Relaxed structures: In4GaAl3N8

In In4GaAl3N8, one In atom in 8 (site 2 of 4) was replaced by Sc or Cd. All runs used one cell of 32 atoms, in which the atoms and the lattice relaxed.

In4GaAl3N8 (Pm), relaxed in r2SCAN+rVV10:
{"group": "Pm", "cell": {"a": 7.86, "b": 3.301, "c": 7.951, "beta": 93.58}, "sites": [["Al", "1a", 0.5947, 0, 0.428], ["Al", "1b", 0.3364, 0.5, 0.6592], ["Al", "1b", 0.9142, 0.5, 0.5731], ["Ga", "1b", 0.8301, 0.5, 0.1804], ["In", "1a", 0.0794, 0, 0.903], ["In", "1a", 0.1672, 0, 0.3459], ["In", "1a", 0.665, 0, 0.8253], ["In", "1b", 0.428, 0.5, 0.0921], ["N", "1a", 0.2654, 0, 0.1066], ["N", "1a", 0.3802, 0, 0.5365], ["N", "1a", 0.7871, 0, 0.5907], ["N", "1a", 0.8461, 0, 0.0429], ["N", "1b", 0.0025, 0.5, 0.3625], ["N", "1b", 0.1073, 0.5, 0.732], ["N", "1b", 0.5002, 0.5, 0.84], ["N", "1b", 0.6163, 0.5, 0.3018]]}

In4GaAl3N8 (Pm), relaxed in HSE06:
{"group": "Pm", "cell": {"a": 7.863, "b": 3.308, "c": 7.939, "beta": 93.69}, "sites": [["Al", "1a", 0.3366, 0, 0.6596], ["Al", "1a", 0.9144, 0, 0.573], ["Al", "1b", 0.5945, 0.5, 0.4278], ["Ga", "1a", 0.83, 0, 0.18], ["In", "1a", 0.4266, 0, 0.092], ["In", "1b", 0.0794, 0.5, 0.903], ["In", "1b", 0.1668, 0.5, 0.3459], ["In", "1b", 0.6644, 0.5, 0.8249], ["N", "1a", 0.0036, 0, 0.3625], ["N", "1a", 0.1074, 0, 0.7335], ["N", "1a", 0.5014, 0, 0.8407], ["N", "1a", 0.6159, 0, 0.301], ["N", "1b", 0.2657, 0.5, 0.107], ["N", "1b", 0.3796, 0.5, 0.5362], ["N", "1b", 0.7871, 0.5, 0.5912], ["N", "1b", 0.8464, 0.5, 0.0418]]}

Sc substituting for In (site 2 of 4) in In4GaAl3N8 (Pm), 1 in 8, relaxed in r2SCAN:
32
Lattice="0 6.608 0 0.5775 0 -7.8489 -7.9488 3.304 -0.0339" pbc="T T T"
Al -4.034 3.299 -7.213
Al -4.034 6.613 -7.213
N 0.153 1.652 -6.671
N 0.137 4.956 -6.649
Ga -0.958 3.296 -6.515
Ga -0.958 6.616 -6.515
N -4.25 4.956 -6.216
N -4.25 8.26 -6.21
In -6.181 4.956 -5.25
In -6.181 8.26 -5.253
N -2.044 3.301 -4.841
N -2.044 6.611 -4.841
Al -3.064 1.652 -4.686
Al -3.061 4.956 -4.682
N -6.389 3.302 -3.963
N -6.389 6.61 -3.963
In -0.477 3.29 -3.345
In -0.477 6.622 -3.345
N -4.048 4.956 -3.005
N -4.038 8.26 -3.003
Al -5.047 3.303 -2.66
Al -5.047 6.609 -2.66
N -0.702 4.956 -2.096
N -0.618 1.652 -2.019
In -2.62 1.652 -1.329
In -2.651 4.956 -1.32
N -5.789 3.334 -0.877
N -5.789 6.578 -0.877
In -7.134 8.26 -0.655
Sc -7.109 4.956 -0.61
N -2.886 3.299 -0.037
N -2.886 6.613 -0.037

Sc substituting for In (site 2 of 4) in In4GaAl3N8 (Pm), 1 in 8, relaxed in PBEsol:
32
Lattice="0 6.6038 0 0.5752 0 -7.845 -7.9352 3.3019 -0.0351" pbc="T T T"
Al -4.032 3.297 -7.207
Al -4.032 6.609 -7.207
N 0.156 1.651 -6.676
N 0.139 4.953 -6.649
Ga -0.951 3.294 -6.513
Ga -0.951 6.612 -6.513
N -4.244 4.953 -6.21
N -4.245 8.255 -6.205
In -6.174 4.953 -5.254
In -6.174 8.255 -5.254
N -2.035 3.299 -4.84
N -2.035 6.607 -4.84
Al -3.057 1.651 -4.681
Al -3.053 4.953 -4.676
N -6.38 3.301 -3.968
N -6.38 6.605 -3.968
In -0.477 3.286 -3.342
In -0.477 6.62 -3.342
N -4.039 4.953 -2.999
N -4.03 8.255 -2.997
Al -5.039 3.302 -2.655
Al -5.039 6.604 -2.655
N -0.702 4.953 -2.097
N -0.615 1.651 -2.015
In -2.616 1.651 -1.33
In -2.647 4.953 -1.32
N -5.79 3.335 -0.875
N -5.79 6.57 -0.875
In -7.125 8.255 -0.657
Sc -7.101 4.953 -0.609
N -2.879 3.297 -0.04
N -2.879 6.609 -0.04

Sc substituting for In (site 2 of 4) in In4GaAl3N8 (Pm), 1 in 8, relaxed in r2SCAN+rVV10:
32
Lattice="0 6.5922 0 0.5755 0 -7.8327 -7.9345 3.2961 -0.0347" pbc="T T T"
Al -4.027 3.291 -7.198
Al -4.027 6.597 -7.198
N 0.152 1.648 -6.656
N 0.135 4.944 -6.636
Ga -0.956 3.288 -6.502
Ga -0.956 6.6 -6.502
N -4.244 4.944 -6.204
N -4.244 8.24 -6.198
In -6.171 4.944 -5.241
In -6.171 8.24 -5.244
N -2.041 3.293 -4.832
N -2.041 6.595 -4.832
Al -3.059 1.648 -4.676
Al -3.056 4.944 -4.672
N -6.378 3.294 -3.955
N -6.378 6.594 -3.955
In -0.477 3.281 -3.34
In -0.477 6.607 -3.34
N -4.041 4.944 -3
N -4.03 8.24 -2.997
Al -5.038 3.295 -2.654
Al -5.038 6.593 -2.654
N -0.702 4.944 -2.092
N -0.616 1.648 -2.013
In -2.615 1.648 -1.328
In -2.647 4.944 -1.319
N -5.778 3.325 -0.876
N -5.778 6.563 -0.876
In -7.122 8.24 -0.655
Sc -7.095 4.944 -0.607
N -2.88 3.291 -0.037
N -2.88 6.597 -0.037

Sc substituting for In (site 2 of 4) in In4GaAl3N8 (Pm), 1 in 8, relaxed in HSE06:
32
Lattice="0 6.6067 0 0.5816 0 -7.8343 -7.9244 3.3033 -0.0278" pbc="T T T"
Al -4.014 3.299 -7.196
Al -4.014 6.611 -7.196
N 0.165 1.652 -6.66
N 0.151 4.955 -6.637
Ga -0.946 3.296 -6.502
Ga -0.946 6.614 -6.502
N -4.238 4.955 -6.2
N -4.235 8.258 -6.194
In -6.157 4.955 -5.231
In -6.155 8.258 -5.234
N -2.027 3.301 -4.828
N -2.027 6.609 -4.828
Al -3.048 1.652 -4.673
Al -3.046 4.955 -4.67
N -6.371 3.302 -3.958
N -6.371 6.608 -3.958
In -0.473 3.291 -3.331
In -0.473 6.619 -3.331
N -4.031 4.955 -2.993
N -4.021 8.258 -2.99
Al -5.032 3.302 -2.652
Al -5.032 6.608 -2.652
N -0.7 4.955 -2.091
N -0.623 1.652 -2.021
In -2.614 1.652 -1.321
In -2.643 4.955 -1.314
N -5.78 3.332 -0.871
N -5.78 6.578 -0.871
Sc -7.089 4.955 -0.607
In -7.111 8.258 -0.648
N -2.876 3.299 -0.042
N -2.876 6.611 -0.042

Cd substituting for In (site 2 of 4) in In4GaAl3N8 (Pm), 1 in 8, relaxed in r2SCAN:
32
Lattice="0 6.5709 0 0.5708 0 -7.8718 -8.0248 3.2854 -0.0461" pbc="T T T"
Al -4.069 3.284 -7.225
Al -4.069 6.572 -7.225
N 0.146 4.928 -6.663
N 0.084 1.643 -6.591
Ga -0.975 3.282 -6.529
Ga -0.975 6.574 -6.529
N -4.294 4.928 -6.216
N -4.286 8.214 -6.212
In -6.249 4.928 -5.31
In -6.231 8.214 -5.283
N -2.074 3.297 -4.859
N -2.074 6.56 -4.859
Al -3.087 1.643 -4.695
Al -3.103 4.928 -4.696
N -6.46 3.289 -3.979
N -6.46 6.567 -3.979
In -0.485 3.279 -3.384
In -0.485 6.577 -3.384
N -4.083 4.928 -3.016
N -4.088 8.214 -3.039
Al -5.097 3.283 -2.687
Al -5.097 6.573 -2.687
N -0.77 1.643 -2.117
N -0.705 4.928 -2.09
In -2.703 1.643 -1.336
In -2.673 4.928 -1.339
N -5.758 3.237 -0.893
N -5.758 6.62 -0.893
Cd -7.216 4.928 -0.657
In -7.202 8.214 -0.664
N -2.905 3.291 -0.023
N -2.905 6.565 -0.023

Cd substituting for In (site 2 of 4) in In4GaAl3N8 (Pm), 1 in 8, relaxed in PBEsol:
32
Lattice="0 6.5709 0 0.5669 0 -7.8634 -8.008 3.2854 -0.0488" pbc="T T T"
Al -4.07 3.285 -7.215
Al -4.07 6.572 -7.215
N 0.146 4.928 -6.661
N 0.09 1.643 -6.6
Ga -0.968 3.282 -6.526
Ga -0.968 6.574 -6.526
N -4.286 4.928 -6.206
N -4.281 8.214 -6.203
In -6.24 4.928 -5.311
In -6.224 8.214 -5.283
N -2.063 3.296 -4.856
N -2.063 6.561 -4.856
Al -3.078 1.643 -4.688
Al -3.093 4.928 -4.688
N -6.45 3.29 -3.984
N -6.45 6.566 -3.984
In -0.485 3.278 -3.378
In -0.485 6.578 -3.378
N -4.074 4.928 -3.009
N -4.08 8.214 -3.031
Al -5.089 3.284 -2.682
Al -5.089 6.572 -2.682
N -0.762 1.643 -2.108
N -0.706 4.928 -2.09
In -2.698 1.643 -1.336
In -2.671 4.928 -1.338
N -5.76 3.242 -0.891
N -5.76 6.614 -0.891
Cd -7.199 4.928 -0.661
In -7.189 8.214 -0.667
N -2.898 3.291 -0.027
N -2.898 6.565 -0.027

Cd substituting for In (site 2 of 4) in In4GaAl3N8 (Pm), 1 in 8, relaxed in r2SCAN+rVV10:
32
Lattice="0 6.5503 0 0.5674 0 -7.8579 -8.0104 3.2752 -0.0484" pbc="T T T"
Al -4.065 3.274 -7.212
Al -4.065 6.551 -7.212
N 0.144 4.913 -6.651
N 0.084 1.638 -6.58
Ga -0.975 3.272 -6.519
Ga -0.975 6.554 -6.519
N -4.288 4.913 -6.206
N -4.28 8.188 -6.201
In -6.24 4.913 -5.305
In -6.222 8.188 -5.278
N -2.071 3.287 -4.852
N -2.071 6.539 -4.852
Al -3.083 1.638 -4.688
Al -3.099 4.913 -4.689
N -6.45 3.279 -3.972
N -6.45 6.546 -3.972
In -0.486 3.268 -3.382
In -0.486 6.557 -3.382
N -4.077 4.913 -3.013
N -4.082 8.188 -3.035
Al -5.089 3.273 -2.683
Al -5.089 6.552 -2.683
N -0.767 1.638 -2.112
N -0.704 4.913 -2.086
In -2.698 1.638 -1.337
In -2.67 4.913 -1.34
N -5.748 3.227 -0.892
N -5.748 6.598 -0.892
Cd -7.205 4.913 -0.656
In -7.191 8.188 -0.664
N -2.899 3.281 -0.024
N -2.899 6.544 -0.024

Cd substituting for In (site 2 of 4) in In4GaAl3N8 (Pm), 1 in 8, relaxed in HSE06:
32
Lattice="0 6.5717 0 0.5765 0 -7.8605 -7.9966 3.2858 -0.0383" pbc="T T T"
Al -4.042 3.284 -7.206
Al -4.042 6.574 -7.206
N 0.16 4.929 -6.656
N 0.099 1.643 -6.585
Ga -0.962 3.281 -6.52
Ga -0.962 6.576 -6.52
N -4.278 4.929 -6.202
N -4.269 8.215 -6.197
In -6.222 4.929 -5.288
In -6.204 8.215 -5.264
N -2.056 3.297 -4.848
N -2.056 6.56 -4.848
Al -3.068 1.643 -4.684
Al -3.085 4.929 -4.685
N -6.438 3.289 -3.975
N -6.438 6.569 -3.975
In -0.48 3.28 -3.372
In -0.48 6.577 -3.372
N -4.065 4.929 -3.004
N -4.067 8.215 -3.026
Al -5.077 3.283 -2.685
Al -5.077 6.575 -2.685
N -0.765 1.643 -2.116
N -0.703 4.929 -2.088
In -2.691 1.643 -1.327
In -2.665 4.929 -1.33
N -5.748 3.234 -0.887
N -5.748 6.623 -0.887
In -7.186 8.215 -0.654
Cd -7.195 4.929 -0.648
N -2.894 3.291 -0.03
N -2.894 6.566 -0.03
